Computed properties of Nb4Ag3 (P6/mmm)

Nb4Ag3 was modelled from Nb4Cu3 (P6/mmm) by replacing Cu by Ag.

How was it computed?
r2SCAN: meta-GGA DFT (our DFT code), gave the structure
PBEsol: plane-wave DFT (our DFT code), relaxed for itself
RPA@r2SCAN: random-phase approximation (VASP), at the r2SCAN geometry

Computing times, on virtual CPUs of a shared AMD EPYC server
Method | k-points | One run
r2SCAN (our DFT code) | 10×10×8 | 61 s on 1 CPU
PBEsol (our DFT code) | 10×10×8 | 39 s on 1 CPU
r2SCAN+D3(BJ)-ATM (our DFT code) | 10×10×8 | 37 s on 1 CPU
RPA@r2SCAN (VASP) | n/a | not given
One run is the wall time to compute the 7-atom cell from scratch, at fixed geometry with those k-points, plus any analysis of its bands, orbitals and charges, which differs between methods. The RPA's time for a cell covers about twenty starts of its program, on the primitive cell and several k-meshes, which count as one run.

The RPA's numerical error is about 5 meV per atom in a crystal with a clear gap and 15 in one without, or at times three times that, so it doesn't resolve smaller differences. The density of states is a broadened average over interpolated bands, and can be 20% or more from the value at the Fermi level itself.

Where are the atoms?
The crystal is hexagonal (P6/mmm). Its primitive cell in fractional coordinates:
a, b, c = 5.245, 5.245, 5.206 Å; α, β, γ = 90°, 90°, 120°
Ag 0.5 0 0.5
Ag 0.5 0.5 0.5
Ag 0 0.5 0.5
Nb 0.3333 0.6667 0
Nb 0.6667 0.3333 0
Nb 0 0 0.226
Nb 0 0 0.774

What does the calculation predict?
Formation energy (eV/atom): r2SCAN gives 0.318, PBEsol gives 0.282, RPA@r2SCAN gives 0.312
Volume per atom (Å³): r2SCAN gives 17.72, PBEsol gives 17.26
Bulk modulus (GPa): r2SCAN gives 163, PBEsol gives 173
Density of states at E_F (states/eV per atom): r2SCAN gives 0.90, PBEsol gives 0.99

It has no band gap in r2SCAN, and the states at the Fermi level are mainly Nb d.

What is known of its stability?
At 0 K, PBEsol finds no imaginary vibration at the zone centre, though the machine-learned potential PET-MAD-S 1.6 finds it unstable, with imaginary vibration in a supercell of 56 atoms (down to 79i cm⁻¹). In r2SCAN it is unstable against its elements.